Relaxed structures: AgGaO2

Superlattices of AgGaO2 and NaGaO2 were built with (0001) interfaces. Each has n planes of Ag and then n of Na, and n was varied. Each stands free: its atoms and lattice relaxed, so the two kinds of layer share one in-plane lattice. The two pure crystals are given unstrained, in the same structure.

AgGaO2 (R-3m), relaxed in PBEsol (VASP):
{"group": "R-3m", "cell": {"a": 2.988, "c": 18.516}, "sites": [["Ag", "3a", 0, 0, 0], ["Ga", "3b", 0, 0, 0.5], ["O", "6c", 0, 0, 0.1122]]}

AgGaO2 (R-3m), relaxed in AM05 (SIESTA):
{"group": "R-3m", "cell": {"a": 3.004, "c": 18.637}, "sites": [["Ag", "3a", 0, 0, 0], ["Ga", "3b", 0, 0, 0.5], ["O", "6c", 0, 0, 0.1124]]}

NaAgGa2O4 (R-3m), 1 + 1 superlattice, unstable to distortion according to a learned potential, relaxed in LDA (Quantum ESPRESSO):
{"group": "R-3m", "cell": {"a": 2.971, "c": 36.833}, "sites": [["Ag", "3b", 0, 0, 0.5], ["Ga", "6c", 0, 0, 0.2494], ["Na", "3a", 0, 0, 0], ["O", "6c", 0, 0, 0.0562], ["O", "6c", 0, 0, 0.4441]]}

NaAgGa2O4 (R-3m), 1 + 1 superlattice, unstable to distortion according to a learned potential, relaxed in r2SCAN (VASP):
{"group": "R-3m", "cell": {"a": 3.005, "c": 37.284}, "sites": [["Ag", "3b", 0, 0, 0.5], ["Ga", "6c", 0, 0, 0.2497], ["Na", "3a", 0, 0, 0], ["O", "6c", 0, 0, 0.056], ["O", "6c", 0, 0, 0.4437]]}

NaAgGa2O4 (R-3m), 1 + 1 superlattice, unstable to distortion according to a learned potential, relaxed in AM05 (SIESTA):
{"group": "R-3m", "cell": {"a": 3.023, "c": 37.422}, "sites": [["Ag", "3b", 0, 0, 0.5], ["Ga", "6c", 0, 0, 0.2494], ["Na", "3a", 0, 0, 0], ["O", "6c", 0, 0, 0.0561], ["O", "6c", 0, 0, 0.444]]}

NaAgGa2O4 (R-3m), 2 + 2 superlattice, unstable to distortion according to a learned potential, relaxed in PBEsol (VASP):
{"group": "R-3m", "cell": {"a": 3.007, "c": 74.39}, "sites": [["Ag", "6c", 0, 0, 0.3747], ["Ga", "3a", 0, 0, 0], ["Ga", "3b", 0, 0, 0.5], ["Ga", "6c", 0, 0, 0.2506], ["Na", "6c", 0, 0, 0.1247], ["O", "6c", 0, 0, 0.0966], ["O", "6c", 0, 0, 0.1529], ["O", "6c", 0, 0, 0.3468], ["O", "6c", 0, 0, 0.4027]]}
